Relaxed structures: OsRuAs4

Films of OsRuAs4 with (110) faces were cut to different thicknesses. Each has the bulk's composition, and bare surfaces. Indices refer to the conventional cell of the ordered crystal (P2/m). The in-plane lattice was held at the bulk's, and all atoms relaxed.

The (110) surface of OsRuAs4 (P2/m), 5.3 Å film, relaxed in PBE (GPAW):
12
Lattice="6.2465 -0.0002 0 -0.0067 6.2601 0 0 0 16.5592" pbc="T T F"
As 1.727 4.189 6.786
As 3.57 6.035 6.8
As 0.422 1.172 6.943
As 4.912 2.923 7.051
Os 2.655 2.027 7.333
Ru 5.846 5.194 7.511
Ru 0.387 2.927 9.048
Os 3.578 6.095 9.226
As 1.321 5.198 9.508
As 5.818 0.689 9.616
As 2.663 2.086 9.759
As 4.506 3.933 9.773

The (110) surface of OsRuAs4 (P2/m), 8.0 Å film, relaxed in PBE (GPAW):
18
Lattice="6.2465 -0.0002 0 -0.0067 6.2601 0 0 0 19.2106" pbc="T T F"
As 0.857 0.894 6.617
As 2.236 4.022 6.57
Os 3.019 1.785 7.088
Ru 0.059 4.898 7.061
As 3.956 5.772 7.237
As 5.365 2.632 7.259
As 2.248 2.495 9.231
As 0.849 5.62 9.201
Os 3.12 0.198 9.605
Ru 6.24 3.327 9.605
As 5.384 1.035 10.009
As 3.985 4.16 9.98
As 2.277 0.883 11.973
As 0.868 4.024 11.952
Ru 6.174 1.757 12.149
Os 3.214 4.87 12.122
As 3.998 2.633 12.641
As 5.376 5.762 12.594

The (110) surface of OsRuAs4 (P2/m), 10.6 Å film, relaxed in PBE (GPAW):
24
Lattice="6.2465 -0.0002 0 -0.0067 6.2601 0 0 0 21.8619" pbc="T T F"
As 0.867 0.905 6.605
As 2.258 4.018 6.571
Ru 0.066 4.897 7.023
Os 3.029 1.783 7.096
As 3.98 5.762 7.249
As 5.368 2.625 7.28
As 2.258 2.518 9.227
As 0.853 5.623 9.168
Os 3.144 0.165 9.591
Ru 6.223 3.321 9.625
As 5.414 1.026 10.03
As 3.961 4.17 10.058
As 2.272 1.019 11.804
As 0.819 4.163 11.832
Ru 0.01 1.868 12.237
Os 3.089 5.024 12.271
As 3.975 2.671 12.635
As 5.374 5.826 12.694
As 0.866 2.564 14.582
As 2.246 5.687 14.613
Ru 6.168 0.292 14.839
Os 3.205 3.406 14.766
As 3.975 1.171 15.291
As 5.366 4.284 15.257
